Relaxed structures: Ba2SbVO6

In Ba2SbVO6, every Sb atom was replaced by P, As or Bi. Each began in the structure of Ba2SbVO6, and the atoms and the lattice relaxed within its symmetry.

Ba2AsVO6 (P4/mmm), held on the lattice of Ba2SbVO6, spin-polarized, relaxed in PBE:
{"group": "P4/mmm", "cell": {"a": 4.082, "c": 8.286}, "sites": [["As", "1a", 0, 0, 0], ["Ba", "2h", 0.5, 0.5, 0.2546], ["O", "2e", 0, 0.5, 0.5], ["O", "2f", 0, 0.5, 0], ["O", "2g", 0, 0, 0.2772], ["V", "1b", 0, 0, 0.5]]}
